Relaxed structures: Nb2Pt3

In Nb2Pt3, a fraction x of the Pt atoms was replaced by Pd. Every composition used one cell of 10 atoms with 6 of these sites, and the atoms and the lattice relaxed.

Nb2Pt3 (Fmmm), relaxed in r2SCAN (VASP):
{"group": "Fmmm", "cell": {"a": 3.975, "b": 3.977, "c": 20.266}, "sites": [["Nb", "8i", 0, 0, 0.3988], ["Pt", "4a", 0, 0, 0], ["Pt", "8i", 0, 0, 0.1974]]}

Nb2Pt3 (Fmmm), relaxed in PBEsol (VASP):
{"group": "Fmmm", "cell": {"a": 3.946, "b": 3.948, "c": 20.116}, "sites": [["Nb", "8i", 0, 0, 0.3987], ["Pt", "4a", 0, 0, 0], ["Pt", "8i", 0, 0, 0.1977]]}

Nb4PdPt5 (Cmmm), relaxed in PBEsol (VASP):
{"group": "Cmmm", "cell": {"a": 3.944, "b": 20.108, "c": 3.946}, "sites": [["Nb", "4i", 0, 0.3988, 0], ["Nb", "4j", 0, 0.1011, 0.5], ["Pd", "2a", 0, 0, 0], ["Pt", "2c", 0, 0.5, 0.5], ["Pt", "4i", 0, 0.1979, 0], ["Pt", "4j", 0, 0.3024, 0.5]]}

Nb2Pd2Pt (Cmcm), relaxed in PBEsol (VASP):
{"group": "Cmcm", "cell": {"a": 3.961, "b": 19.891, "c": 3.955}, "sites": [["Nb", "4c", 0, 0.1484, 0.25], ["Nb", "4c", 0, 0.3522, 0.25], ["Pd", "4c", 0, 0.25, 0.75], ["Pd", "4c", 0, 0.4502, 0.75], ["Pt", "4c", 0, 0.0527, 0.75]]}

Nb4Pd5Pt (Amm2), relaxed in PBEsol (VASP):
{"group": "Amm2", "cell": {"a": 3.955, "b": 3.955, "c": 19.862}, "sites": [["Nb", "2a", 0, 0, 0.3979], ["Nb", "2a", 0, 0, 0.6016], ["Nb", "2b", 0.5, 0, 0.102], ["Nb", "2b", 0.5, 0, 0.898], ["Pd", "2a", 0, 0, 0.1994], ["Pd", "2a", 0, 0, 0], ["Pd", "2b", 0.5, 0, 0.2996], ["Pd", "2b", 0.5, 0, 0.4999], ["Pd", "2b", 0.5, 0, 0.6993], ["Pt", "2a", 0, 0, 0.8024]]}

Nb2Pd3 (Fmmm), relaxed in r2SCAN (VASP):
{"group": "Fmmm", "cell": {"a": 3.986, "b": 3.988, "c": 20.011}, "sites": [["Nb", "8i", 0, 0, 0.3983], ["Pd", "4a", 0, 0, 0], ["Pd", "8i", 0, 0, 0.1991]]}

Nb2Pd3 (Fmmm), relaxed in PBEsol (VASP):
{"group": "Fmmm", "cell": {"a": 3.952, "b": 3.955, "c": 19.828}, "sites": [["Nb", "8i", 0, 0, 0.3981], ["Pd", "4a", 0, 0, 0], ["Pd", "8i", 0, 0, 0.1995]]}
